Monoclinic Cr2AgS4 from first principles

The starting structure is a calculated one from the Alexandria database (agm005485582).

Our DFT code relaxed the cell in r2SCAN, with our DFT code's soft PAW datasets, plane waves to 500 eV, Gaussian smearing of 0.1 eV. That geometry also served for the hybrid HSE06 (our DFT code). A copy was also relaxed with PBEsol (our DFT code).

Computing times, on virtual CPUs of a shared AMD EPYC server
Method | k-points | One run
r2SCAN (our DFT code) | 11×7×11 | 2 min on 2 CPUs
r2SCAN (VASP) | 11×7×11 | not given
PBEsol (our DFT code) | 11×7×11 | 66 s on 2 CPUs
HSE06 (our DFT code) | 10×7×10 | 88 s on 16 CPUs
HSE03 (our DFT code) | 10×7×10 | 89 s on 16 CPUs
PBEsol+DMFT (w2dynamics) | 10×6×10 | not given
One run is the wall time to compute the 7-atom cell from scratch, at fixed geometry with those k-points, plus any analysis of its bands, orbitals and charges, which differs between methods. DMFT's k-points and times are for primitive cells, which can have fewer atoms, and one run covers its bands and all the iterations of its loop.

r2SCAN tends to overstate a metal's moments. The formation energy's elemental references include the S8 molecule. HSE06 tends to make a metal's bands too wide and its moments too large, so a GGA is often nearer to measurement. The density of states is a broadened average over interpolated bands, and can be 20% or more from the value at the Fermi level itself. Bulk Cr2AgS4 was computed with parallel spins. At its relaxed geometry under PBEsol, the lower of two antiparallel starts ends within 15 meV per magnetic atom, so the true order is left open.

data_Cr2AgS4
_symmetry_space_group_name_H-M 'C2/m'
_symmetry_Int_Tables_number 12
_cell_length_a 13.654
_cell_length_b 3.494
_cell_length_c 5.969
_cell_angle_alpha 90
_cell_angle_beta 115.17
_cell_angle_gamma 90
loop_
_atom_site_label
_atom_site_fract_x
_atom_site_fract_y
_atom_site_fract_z
S1 0.1377 0 0.8093
S2 0.6498 0 0.314
Cr1 0.2584 0 0.2449
Ag1 0 0 0

At 0 K, PBEsol finds no imaginary vibration at the zone centre, though the machine-learned potential PET-OMat-S finds almost no stiffness against one strain.

Formation energy (eV/atom): r2SCAN gives −0.774, PBEsol gives −0.544
Spin moment per atom (μB): r2SCAN gives 0.73, HSE06 gives 0.73, PBEsol gives 0.72
Volume per atom (Å³): r2SCAN gives 18.41, PBEsol gives 17.35
Bulk modulus (GPa): PBEsol gives 68
Density of states at E_F (states/eV per atom): r2SCAN gives 0.41, HSE06 gives 0.27, PBEsol gives 0.40
Shear modulus (GPa): PBEsol gives 19

It has no band gap in r2SCAN, and the states at the Fermi level are mainly S p and Cr d. It has none in HSE06 or HSE03 either. Dynamical mean-field theory (PBEsol+DMFT in w2dynamics; U = 4.5 eV and J = 0.7 eV on Cr d; a static U of 3 eV on S p) describes the paramagnet at 600 K. Such results depend on U and J, and some true Mott insulators stay metals. The paramagnet is a bad metal, in which d electrons of Cr scatter too strongly to form quasiparticles, so it has no mass enhancement. It has unscreened d moments of up to 2.9 μB.